Relaxed structures: TaNb5V2C4

One point defect at a time was put into TaNb5V2C4: V vacancy (site 1 of 2); Ta-on-Nb antisite (site 1 of 5). The perfect cell has 24 atoms. Its lattice was held, and the atoms relaxed.

TaNb5V2C4 (Pm), relaxed in r2SCAN:
{"group": "Pm", "cell": {"a": 5.281, "b": 3.096, "c": 9.763, "beta": 91.64}, "sites": [["C", "1a", 0.0105, 0, 0.4945], ["C", "1a", 0.9889, 0, 0.9963], ["C", "1b", 0.4982, 0.5, 0.4956], ["C", "1b", 0.5039, 0.5, 0.9962], ["Nb", "1a", 0.3176, 0, 0.8711], ["Nb", "1a", 0.6816, 0, 0.6308], ["Nb", "1b", 0.1724, 0.5, 0.1301], ["Nb", "1b", 0.1752, 0.5, 0.6234], ["Nb", "1b", 0.8258, 0.5, 0.3707], ["Ta", "1a", 0.6672, 0, 0.1246], ["V", "1a", 0.3336, 0, 0.3829], ["V", "1b", 0.8251, 0.5, 0.8839]]}

TaNb5V2C4 (Pm), relaxed in PBEsol:
{"group": "Pm", "cell": {"a": 5.24, "b": 3.081, "c": 9.697, "beta": 92.34}, "sites": [["C", "1a", 0.0116, 0, 0.4946], ["C", "1a", 0.9878, 0, 0.9964], ["C", "1b", 0.4999, 0.5, 0.4961], ["C", "1b", 0.5015, 0.5, 0.9957], ["Nb", "1a", 0.3134, 0, 0.8707], ["Nb", "1a", 0.6859, 0, 0.6304], ["Nb", "1b", 0.1736, 0.5, 0.1293], ["Nb", "1b", 0.1792, 0.5, 0.6234], ["Nb", "1b", 0.8246, 0.5, 0.3709], ["Ta", "1a", 0.6683, 0, 0.1245], ["V", "1a", 0.3328, 0, 0.3838], ["V", "1b", 0.8213, 0.5, 0.8841]]}

TaNb5V2C4 (Pm), relaxed in r2SCAN+D3(BJ):
{"group": "Pm", "cell": {"a": 5.26, "b": 3.082, "c": 9.72, "beta": 91.65}, "sites": [["C", "1a", 0.0104, 0, 0.4946], ["C", "1a", 0.989, 0, 0.9962], ["C", "1b", 0.4977, 0.5, 0.4955], ["C", "1b", 0.5041, 0.5, 0.9961], ["Nb", "1a", 0.318, 0, 0.8706], ["Nb", "1a", 0.6813, 0, 0.6313], ["Nb", "1b", 0.1725, 0.5, 0.1305], ["Nb", "1b", 0.1748, 0.5, 0.6239], ["Nb", "1b", 0.8258, 0.5, 0.3705], ["Ta", "1a", 0.6673, 0, 0.125], ["V", "1a", 0.3336, 0, 0.3825], ["V", "1b", 0.8256, 0.5, 0.8833]]}

A neutral V vacancy (site 1 of 2) in TaNb5V2C4 (Pm), 24-atom cell, relaxed in r2SCAN:
23
Lattice="-5.2807 -3.096 -0.0758 5.2807 -3.096 0.0758 0.1392 3.096 9.7621" pbc="T T T"
C -0.041 -6.118 0.007
C -0.041 -3.17 0.007
Ta -3.574 -3.121 1.1
Ta 1.707 -3.071 1.176
Nb -0.926 -1.548 1.213
Nb -0.956 -4.644 1.372
Nb -4.258 -1.548 3.529
Nb 1.02 -1.548 3.619
V -1.655 -3.089 3.716
V -1.655 -0.007 3.716
C 0.061 -3.097 4.816
C -2.503 -1.548 4.791
C 0.061 0.001 4.816
C 2.762 -1.548 4.885
Nb 1.821 -3.115 6.14
Nb -0.776 -1.548 6.11
Nb 4.498 -1.548 6.138
Nb 1.821 0.019 6.14
Nb -1.592 -0.025 8.509
Nb 3.689 0.025 8.585
V 0.936 -1.548 8.675
C -2.497 -1.548 9.719
C 2.705 -1.548 9.722

A neutral V vacancy (site 1 of 2) in TaNb5V2C4 (Pm), 24-atom cell, relaxed in PBEsol:
23
Lattice="-5.2384 -3.0811 -0.1072 5.2384 -3.0811 0.1072 0.1972 3.0811 9.6948" pbc="T T T"
C -0.063 -6.097 0
C -0.063 -3.146 0
Ta -3.571 -3.105 1.078
Ta 1.668 -3.057 1.185
Nb -0.95 -1.541 1.202
Nb -0.975 -4.622 1.348
Nb -4.171 -1.541 3.485
Nb 1.068 -1.541 3.605
V -1.589 -3.075 3.688
V -1.589 -0.006 3.688
C -2.433 -1.541 4.748
C 0.114 -3.082 4.789
C 0.114 0.001 4.789
C 2.791 -1.541 4.871
Nb 1.856 -3.096 6.102
Nb -0.721 -1.541 6.053
Nb 4.505 -1.541 6.124
Nb 1.856 0.015 6.102
Nb -1.54 -0.027 8.436
Nb 3.699 0.027 8.543
V 0.972 -1.541 8.623
C 2.726 -1.541 9.67
C 2.79 1.541 9.725

A neutral V vacancy (site 1 of 2) in TaNb5V2C4 (Pm), 24-atom cell, relaxed in r2SCAN+D3(BJ):
23
Lattice="-5.2598 -3.0823 -0.0761 5.2598 -3.0823 0.0761 0.1398 3.0823 9.7186" pbc="T T T"
C -0.045 -6.095 0.002
C -0.045 -3.152 0.002
Ta -3.565 -3.107 1.098
Ta 1.695 -3.057 1.174
Nb -0.929 -1.541 1.214
Nb -0.958 -4.624 1.366
Nb -4.236 -1.541 3.51
Nb 1.022 -1.541 3.601
V -1.644 -3.076 3.696
V -1.644 -0.006 3.696
C 0.066 -3.083 4.796
C -2.487 -1.541 4.77
C 0.066 0.001 4.796
C 2.757 -1.541 4.866
Nb 1.819 -3.102 6.12
Nb -0.766 -1.541 6.086
Nb 4.487 -1.541 6.121
Nb 1.819 0.019 6.12
Nb -1.591 -0.024 8.465
Nb 3.668 0.024 8.541
V 0.93 -1.541 8.628
C -2.495 -1.541 9.669
C 2.69 -1.541 9.679

A neutral Ta-on-Nb antisite (site 1 of 5) in TaNb5V2C4 (Pm), 24-atom cell, relaxed in r2SCAN:
24
Lattice="-5.2807 -3.096 -0.0758 5.2807 -3.096 0.0758 0.1392 3.096 9.7621" pbc="T T T"
Ta -3.5 -3.095 1.17
Ta 1.781 -3.097 1.246
Nb -0.884 -4.644 1.256
Nb -0.883 -1.548 1.251
Ta -4.319 -1.548 3.56
Nb 0.965 -1.548 3.634
V -1.716 -3.099 3.709
V -1.716 0.003 3.709
C 0.009 -3.102 4.822
C -2.574 -1.548 4.795
C 0.009 0.006 4.822
C 2.712 -1.548 4.877
Nb -0.846 -1.548 6.065
Nb 1.761 -3.095 6.185
Nb 4.434 -1.548 6.151
Nb 1.761 -0.001 6.185
Nb -1.548 -0.001 8.48
V 1.054 -1.548 8.642
Nb 3.732 0.001 8.556
V 1.055 1.548 8.643
C -2.515 -1.548 9.688
C -5.075 0.001 9.653
C 0.205 -0.001 9.728
C 2.765 -1.548 9.764

A neutral Ta-on-Nb antisite (site 1 of 5) in TaNb5V2C4 (Pm), 24-atom cell, relaxed in PBEsol:
24
Lattice="-5.2384 -3.0811 -0.1072 5.2384 -3.0811 0.1072 0.1972 3.0811 9.6948" pbc="T T T"
Ta -3.46 -3.08 1.14
Nb -0.867 -4.622 1.234
Ta 1.778 -3.082 1.247
Nb -0.866 -1.541 1.23
Ta -4.264 -1.541 3.507
Nb 0.978 -1.541 3.616
V -1.685 -3.083 3.682
V -1.685 0.002 3.682
C 0.024 -3.086 4.79
C -2.541 -1.541 4.752
C 0.024 0.004 4.79
C 2.701 -1.541 4.864
Nb -0.832 -1.541 6.017
Nb 4.407 -1.541 6.132
Nb 1.754 -3.08 6.151
Nb 1.754 -0.001 6.151
Nb -1.455 -0.001 8.408
Nb 3.783 0.001 8.515
V 1.126 -1.541 8.591
V 1.127 1.541 8.593
C -2.416 -1.541 9.602
C -4.962 0.001 9.556
C 2.822 -1.541 9.709
C 0.276 -0.001 9.663

A neutral Ta-on-Nb antisite (site 1 of 5) in TaNb5V2C4 (Pm), 24-atom cell, relaxed in r2SCAN+D3(BJ):
24
Lattice="-5.2598 -3.0823 -0.0761 5.2598 -3.0823 0.0761 0.1398 3.0823 9.7186" pbc="T T T"
Ta -3.486 -3.081 1.169
Ta 1.774 -3.083 1.245
Nb -0.88 -1.541 1.25
Nb -0.881 -4.624 1.255
Ta -4.301 -1.541 3.541
Nb 0.962 -1.541 3.616
V -1.709 -3.085 3.688
V -1.709 0.003 3.688
C 0.011 -3.088 4.801
C -2.561 -1.541 4.773
C 0.011 0.006 4.801
C 2.704 -1.541 4.856
Nb -0.84 -1.541 6.042
Nb 4.42 -1.541 6.127
Nb 1.757 -3.082 6.165
Nb 1.757 -0.001 6.165
Nb -1.544 -0.001 8.436
Nb 3.716 0.001 8.512
V 1.049 -1.541 8.599
V 1.049 1.541 8.6
C -2.505 -1.541 9.644
C -5.055 0.001 9.608
C 2.754 -1.541 9.72
C 0.205 -0.001 9.684
